Relaxed structures: MgMnF4

Films of MgMnF4 were cut with (010) or (110) faces. Each has the bulk's composition, and bare surfaces. Indices refer to the conventional cell of the ordered crystal (C2/c). The in-plane lattice was held at the bulk's, and all atoms relaxed.

MgMnF4 (C2/c), spin-polarized, relaxed in r2SCAN+rVV10:
{"group": "C2/c", "cell": {"a": 6.862, "b": 10.708, "c": 4.942, "beta": 132.1}, "sites": [["F", "8f", 0.1715, 0.2072, 0.6709], ["F", "8f", 0.2367, 0.0386, 0.2741], ["Mg", "4e", 0, 0.0882, 0.75], ["Mn", "4e", 0, 0.3513, 0.25]]}

The (010) surface of MgMnF4 (C2/c), 10.8 Å film, spin-polarized, relaxed in HSE06:
24
Lattice="5.1363 -0.0062 0 -0.2609 4.9611 0 0 0 22.876" pbc="T T F"
F 1.295 0.207 6.511
F 3.711 2.268 6.511
Mn -0.196 3.721 7.116
Mg 2.503 1.237 7.634
F 1.324 2.722 8.128
F 3.421 4.713 8.128
F 1.308 0.191 9.175
F 3.697 2.284 9.175
Mg 2.373 3.718 9.606
Mn -0.065 1.24 10.398
F 1.542 2.482 10.878
F 3.203 4.953 10.878
F 4.11 2.479 11.998
F 0.635 4.957 11.998
Mn 2.503 1.237 12.478
Mg -0.196 3.721 13.27
F 3.877 0.188 13.701
F 1.129 2.287 13.701
F 3.892 2.719 14.748
F 0.853 4.716 14.748
Mg -0.065 1.24 15.242
Mn 2.373 3.718 15.76
F 3.863 0.203 16.365
F 1.143 2.271 16.365

The (010) surface of MgMnF4 (C2/c), 10.8 Å film, spin-polarized, relaxed in PBEsol:
24
Lattice="5.1009 0 0 -0.253 4.9622 0 0 0 22.876" pbc="T T F"
F 1.279 0.193 6.547
F 3.695 2.288 6.547
Mn -0.19 3.722 7.106
Mg 2.487 1.241 7.691
F 1.295 2.742 8.162
F 3.426 4.701 8.162
F 1.325 0.229 9.197
F 3.65 2.252 9.197
Mg 2.361 3.722 9.64
Mn -0.063 1.241 10.397
F 1.51 2.49 10.912
F 3.211 4.953 10.912
F 4.061 2.49 11.964
F 0.661 4.953 11.964
Mn 2.487 1.241 12.479
Mg -0.19 3.722 13.236
F 3.875 0.229 13.679
F 1.099 2.252 13.679
F 3.846 2.742 14.714
F 0.876 4.701 14.714
Mg -0.063 1.241 15.185
Mn 2.361 3.722 15.77
F 3.83 0.193 16.329
F 1.145 2.288 16.329

The (010) surface of MgMnF4 (C2/c), 10.8 Å film, spin-polarized, relaxed in r2SCAN:
24
Lattice="5.1175 -0.0263 0 -0.2793 4.9474 0 0 0 22.876" pbc="T T F"
F 1.296 0.199 6.556
F 3.682 2.249 6.556
Mn -0.209 3.711 7.149
Mg 2.489 1.224 7.699
F 1.291 2.707 8.182
F 3.408 4.688 8.182
F 1.319 0.195 9.195
F 3.659 2.253 9.195
Mg 2.349 3.697 9.638
Mn -0.07 1.237 10.393
F 1.527 2.472 10.914
F 3.171 4.923 10.914
F 4.086 2.459 11.962
F 0.612 4.936 11.962
Mn 2.489 1.224 12.483
Mg -0.209 3.711 13.238
F 3.878 0.182 13.681
F 1.1 2.266 13.681
F 3.85 2.694 14.694
F 0.849 4.701 14.694
Mg -0.07 1.237 15.177
Mn 2.349 3.697 15.727
F 3.855 0.186 16.32
F 1.123 2.262 16.32

The (010) surface of MgMnF4 (C2/c), 10.8 Å film, spin-polarized, relaxed in r2SCAN+rVV10:
24
Lattice="5.1017 -0.0401 0 -0.2919 4.9325 0 0 0 22.876" pbc="T T F"
F 1.296 0.193 6.573
F 3.66 2.233 6.573
Mn -0.219 3.699 7.183
Mg 2.478 1.213 7.718
F 1.273 2.685 8.212
F 3.391 4.674 8.212
F 1.313 0.182 9.203
F 3.643 2.244 9.203
Mg 2.332 3.679 9.656
Mn -0.073 1.233 10.387
F 1.519 2.46 10.93
F 3.145 4.899 10.93
F 4.07 2.44 11.946
F 0.594 4.919 11.946
Mn 2.478 1.213 12.489
Mg -0.219 3.699 13.22
F 3.864 0.162 13.673
F 1.092 2.264 13.673
F 3.824 2.665 14.664
F 0.84 4.694 14.664
Mg -0.073 1.233 15.158
Mn 2.332 3.679 15.693
F 3.847 0.173 16.303
F 1.109 2.254 16.303

The (110) surface of MgMnF4 (C2/c), 9.2 Å film, spin-polarized, relaxed in HSE06:
24
Lattice="4.968 0.0035 0 -2.3501 6.0348 0 0 0 21.1305" pbc="T T F"
F 0.047 4.329 6.401
Mn 1.252 5.859 6.921
F 2.633 1.829 6.999
F 0.054 1.311 7.2
Mg -0.958 3.138 7.608
F 2.632 4.554 7.912
Mg 1.456 1.424 8.61
F 0.234 5.839 8.686
F 0.45 3.155 9.032
F 2.907 2.416 9.55
F 0.173 0.588 9.842
Mn 1.699 4.719 9.914
Mn 4.052 1.837 11.216
F 0.611 5.964 11.288
F 2.845 4.14 11.58
F 0.333 3.397 12.099
F 0.55 0.713 12.444
Mg -0.673 5.129 12.521
F 3.12 2.002 13.218
Mg 1.742 3.414 13.522
F 0.729 5.241 13.93
F 3.118 4.727 14.132
Mn 4.5 0.697 14.209
F 0.737 2.224 14.73

The (110) surface of MgMnF4 (C2/c), 9.2 Å film, spin-polarized, relaxed in PBEsol:
24
Lattice="4.9687 0 0 -2.3545 5.9888 0 0 0 21.1305" pbc="T T F"
F 0.06 4.297 6.45
Mn 1.229 5.809 6.947
F 2.604 1.805 7.01
F 0.019 1.291 7.229
Mg -0.976 3.109 7.662
F 2.622 4.535 7.944
Mg 1.451 1.398 8.623
F 0.218 5.765 8.71
F 0.472 3.122 9.068
F 2.947 2.402 9.532
F 0.17 0.561 9.863
Mn 1.692 4.676 9.923
Mn 4.056 1.824 11.207
F 0.609 5.939 11.267
F 2.801 4.099 11.599
F 0.307 3.378 12.063
F 0.561 0.735 12.42
Mg -0.672 5.103 12.508
F 3.126 1.965 13.186
Mg 1.755 3.391 13.468
F 0.76 5.21 13.901
F -1.825 4.695 14.12
Mn 4.519 0.691 14.183
F 0.719 2.203 14.681

The (110) surface of MgMnF4 (C2/c), 9.2 Å film, spin-polarized, relaxed in r2SCAN:
24
Lattice="4.9552 0.0115 0 -2.3343 5.9668 0 0 0 21.1305" pbc="T T F"
F 0.028 4.242 6.448
Mn 1.216 5.771 6.931
F 2.573 1.789 7.007
F 0.004 1.275 7.241
Mg -0.995 3.071 7.661
F 2.601 4.504 7.931
Mg 1.429 1.384 8.623
F 0.217 5.741 8.709
F 0.432 3.095 9.081
F 2.901 2.401 9.527
F 0.168 0.543 9.859
Mn 1.685 4.646 9.93
Mn 4.062 1.849 11.2
F 0.624 5.941 11.272
F 2.846 4.094 11.603
F 0.36 3.389 12.049
F 0.575 0.743 12.422
Mg -0.637 5.101 12.507
F 3.146 1.991 13.199
Mg 1.787 3.414 13.469
F 0.788 5.209 13.89
F -1.781 4.695 14.123
Mn 4.531 0.724 14.199
F 0.764 2.242 14.682

The (110) surface of MgMnF4 (C2/c), 9.2 Å film, spin-polarized, relaxed in r2SCAN+rVV10:
24
Lattice="4.941 0.0172 0 -2.3205 5.921 0 0 0 21.1305" pbc="T T F"
F 0.017 4.192 6.457
Mn 1.202 5.718 6.936
F 2.546 1.769 7.015
F -0.01 1.257 7.254
Mg -1.006 3.036 7.674
F 2.584 4.469 7.938
Mg 1.413 1.36 8.632
F 0.21 5.679 8.717
F 0.408 3.059 9.105
F 2.874 2.388 9.529
F 0.164 0.519 9.866
Mn 1.678 4.597 9.941
Mn 4.061 1.858 11.189
F 0.633 5.919 11.265
F 2.865 4.067 11.602
F 0.39 3.379 12.025
F 0.587 0.759 12.413
Mg -0.615 5.078 12.498
F 3.155 1.986 13.192
Mg 1.803 3.402 13.456
F 0.807 5.182 13.877
F -1.749 4.669 14.116
Mn 4.537 0.737 14.195
F 0.78 2.246 14.674
